Relaxed structures: CaAlBr6

In CaAlBr6, every Ca atom was replaced by Mg, Sr or Ba. Each began in the structure of CaAlBr6, and the atoms and the lattice relaxed within its symmetry.

CaAlBr6 (Fm-3m), unstable to distortion according to a learned potential, relaxed in LDA (VASP):
{"group": "Fm-3m", "cell": {"a": 10.431}, "sites": [["Al", "4b", 0, 0, 0.5], ["Br", "24e", 0, 0, 0.2658], ["Ca", "4a", 0, 0, 0]]}

CaAlBr6 (Fm-3m), unstable to distortion according to a learned potential, relaxed in AM05 (SIESTA):
{"group": "Fm-3m", "cell": {"a": 10.595}, "sites": [["Al", "4b", 0, 0, 0.5], ["Br", "24e", 0, 0, 0.2668], ["Ca", "4a", 0, 0, 0]]}

MgAlBr6 (Fm-3m), unstable to distortion according to a learned potential, relaxed in PBEsol (GPAW):
{"group": "Fm-3m", "cell": {"a": 10.212}, "sites": [["Al", "4b", 0, 0, 0.5], ["Br", "24e", 0, 0, 0.2578], ["Mg", "4a", 0, 0, 0]]}

MgAlBr6 (Fm-3m), unstable to distortion according to a learned potential, relaxed in LDA (VASP):
{"group": "Fm-3m", "cell": {"a": 10.074}, "sites": [["Al", "4b", 0, 0, 0.5], ["Br", "24e", 0, 0, 0.257], ["Mg", "4a", 0, 0, 0]]}

MgAlBr6 (Fm-3m), unstable to distortion according to a learned potential, relaxed in r2SCAN-L (VASP):
{"group": "Fm-3m", "cell": {"a": 10.217}, "sites": [["Al", "4b", 0, 0, 0.5], ["Br", "24e", 0, 0, 0.2577], ["Mg", "4a", 0, 0, 0]]}

MgAlBr6 (Fm-3m), unstable to distortion according to a learned potential, relaxed in AM05 (SIESTA):
{"group": "Fm-3m", "cell": {"a": 10.239}, "sites": [["Al", "4b", 0, 0, 0.5], ["Br", "24e", 0, 0, 0.2582], ["Mg", "4a", 0, 0, 0]]}

SrAlBr6 (Fm-3m), unstable to distortion according to a learned potential, relaxed in PBEsol (GPAW):
{"group": "Fm-3m", "cell": {"a": 10.9}, "sites": [["Al", "4b", 0, 0, 0.5], ["Br", "24e", 0, 0, 0.2734], ["Sr", "4a", 0, 0, 0]]}

SrAlBr6 (Fm-3m), unstable to distortion according to a learned potential, relaxed in LDA (VASP):
{"group": "Fm-3m", "cell": {"a": 10.733}, "sites": [["Al", "4b", 0, 0, 0.5], ["Br", "24e", 0, 0, 0.2724], ["Sr", "4a", 0, 0, 0]]}

SrAlBr6 (Fm-3m), unstable to distortion according to a learned potential, relaxed in r2SCAN-L (VASP):
{"group": "Fm-3m", "cell": {"a": 10.949}, "sites": [["Al", "4b", 0, 0, 0.5], ["Br", "24e", 0, 0, 0.2742], ["Sr", "4a", 0, 0, 0]]}

SrAlBr6 (Fm-3m), unstable to distortion according to a learned potential, relaxed in AM05 (SIESTA):
{"group": "Fm-3m", "cell": {"a": 10.903}, "sites": [["Al", "4b", 0, 0, 0.5], ["Br", "24e", 0, 0, 0.2732], ["Sr", "4a", 0, 0, 0]]}

BaAlBr6 (Fm-3m), unstable to distortion according to a learned potential, relaxed in PBEsol (GPAW):
{"group": "Fm-3m", "cell": {"a": 11.235}, "sites": [["Al", "4b", 0, 0, 0.5], ["Ba", "4a", 0, 0, 0], ["Br", "24e", 0, 0, 0.2801]]}

BaAlBr6 (Fm-3m), unstable to distortion according to a learned potential, relaxed in LDA (VASP):
{"group": "Fm-3m", "cell": {"a": 11.042}, "sites": [["Al", "4b", 0, 0, 0.5], ["Ba", "4a", 0, 0, 0], ["Br", "24e", 0, 0, 0.2786]]}

BaAlBr6 (Fm-3m), unstable to distortion according to a learned potential, relaxed in r2SCAN-L (VASP):
{"group": "Fm-3m", "cell": {"a": 11.272}, "sites": [["Al", "4b", 0, 0, 0.5], ["Ba", "4a", 0, 0, 0], ["Br", "24e", 0, 0, 0.2806]]}

BaAlBr6 (Fm-3m), unstable to distortion according to a learned potential, relaxed in AM05 (SIESTA):
{"group": "Fm-3m", "cell": {"a": 11.214}, "sites": [["Al", "4b", 0, 0, 0.5], ["Ba", "4a", 0, 0, 0], ["Br", "24e", 0, 0, 0.2793]]}

BaAlBr6 (Fm-3m), held on the lattice of CaAlBr6, relaxed in r2SCAN (VASP):
{"group": "Fm-3m", "cell": {"a": 10.675}, "sites": [["Al", "4b", 0, 0, 0.5], ["Ba", "4a", 0, 0, 0], ["Br", "24e", 0, 0, 0.2761]]}

BaAlBr6 (Fm-3m), held on the lattice of CaAlBr6, relaxed in PBEsol (GPAW):
{"group": "Fm-3m", "cell": {"a": 10.599}, "sites": [["Al", "4b", 0, 0, 0.5], ["Ba", "4a", 0, 0, 0], ["Br", "24e", 0, 0, 0.2753]]}

BaAlBr6 (Fm-3m), held on the lattice of CaAlBr6, relaxed in LDA (VASP):
{"group": "Fm-3m", "cell": {"a": 10.431}, "sites": [["Al", "4b", 0, 0, 0.5], ["Ba", "4a", 0, 0, 0], ["Br", "24e", 0, 0, 0.2743]]}

BaAlBr6 (Fm-3m), held on the lattice of CaAlBr6, relaxed in r2SCAN-L (VASP):
{"group": "Fm-3m", "cell": {"a": 10.627}, "sites": [["Al", "4b", 0, 0, 0.5], ["Ba", "4a", 0, 0, 0], ["Br", "24e", 0, 0, 0.2759]]}

BaAlBr6 (Fm-3m), held on the lattice of CaAlBr6, relaxed in AM05 (SIESTA):
{"group": "Fm-3m", "cell": {"a": 10.595}, "sites": [["Al", "4b", 0, 0, 0.5], ["Ba", "4a", 0, 0, 0], ["Br", "24e", 0, 0, 0.2747]]}
